Computed properties of Zn3CdO8 (R-3)

Zn3CdO8 was derived from ZnO2 (Pa-3) by replacing 25% of the Zn by Cd in an ordered pattern.

Method
We optimised the atoms and lattice with plane-wave HSE06 in our DFT code, keeping the symmetry. For comparison we relaxed it with r2SCAN (our DFT code) and the machine-learned potential MACE-MPA-0.

Computing times, on virtual CPUs of a shared AMD EPYC server
Method | k-points | One run
HSE06 (our DFT code) | 5×5×5 | 1.7 min on 2 CPUs
r2SCAN (our DFT code) | 5×5×5 | 33 s on 1 CPU
r2SCAN+rVV10 (our DFT code) | 5×5×5 | 47 s on 1 CPU
DSH (VASP) | 3×3×3 | not given
HSE06+BSE (VASP) | 5×5×5 | not given
MACE-MPA-0 | n/a | under 1 s on 1 CPU
One run is the wall time to compute the 12-atom cell from scratch, at fixed geometry with those k-points, plus any analysis of its bands, orbitals and charges, which differs between methods. One run of DSH (VASP) leaves out the run for its permittivity. The time of a method with +BSE in its name includes its semilocal bands and screening, but not the run whose gap it borrows.

A review of the runs doubts the band gap from DSH (VASP), as the step to a band edge, which was taken from another method's bands, may not hold here.

Structure
data_Zn3CdO8
_symmetry_space_group_name_H-M 'R-3'
_symmetry_Int_Tables_number 148
_cell_length_a 7.049
_cell_length_b 7.049
_cell_length_c 8.669
_cell_angle_alpha 90
_cell_angle_beta 90
_cell_angle_gamma 120
loop_
_atom_site_label
_atom_site_fract_x
_atom_site_fract_y
_atom_site_fract_z
O1 0 0 0.4156
O2 0.3775 0.0963 0.1874
Cd1 0 0 0
Zn1 0 0.5 0

Zn has 6 O at 2.11 to 2.16 Å; Cd has 6 O at 2.27 Å.

Properties
Property | Method and value
Band gap (eV) | HSE06 gives 4.16, r2SCAN gives 2.66
Formation energy (eV/atom) | HSE06 gives −0.690, r2SCAN gives −0.812, MACE-MPA-0 gives −0.833
Volume per atom (Å³) | HSE06 gives 10.36, r2SCAN gives 10.28, MACE-MPA-0 gives 10.88
Bulk modulus (GPa) | MACE-MPA-0 gives 131
Harmonic-mean hole mass (m_e) | r2SCAN gives 1.14
Shear modulus (GPa) | MACE-MPA-0 gives 44

In HSE06 the gap is indirect. The hybrid DSH in the program VASP disagrees on the band gap, giving 5.46 eV. Excitons were added by the Bethe-Salpeter equation (HSE06+BSE, in VASP), on r2SCAN bands moved rigidly to the gap of HSE06. In tests, such excitons' binding energies lay 10 to 90% above those of published calculations. The ions are held still. In a polar crystal their screening weakens the real binding, at times severalfold if it is well under 1 eV. The equation's k-mesh and limited bands can put its refractive index 5% off, or 10% near the absorption edge. HSE06's gap is often 1 to 3 eV too narrow in a wide-gap crystal, and about 1 eV in a thin film, which puts the excitons too low by as much, and an index up to 15% too high. In HSE06+BSE, the lowest direct exciton's binding energy is 0.97 eV, the lowest bright exciton's energy is 3.30 eV and the mean refractive index at 589 nm is 1.96. The binding energy counts from the smallest direct gap, and that exciton is bright.

Stability
At 0 K, HSE06 finds no imaginary vibration at the zone centre. Its HSE06 energy of mixing from ZnO2 and CdO2 in the Pa-3 structure is +22 meV/atom.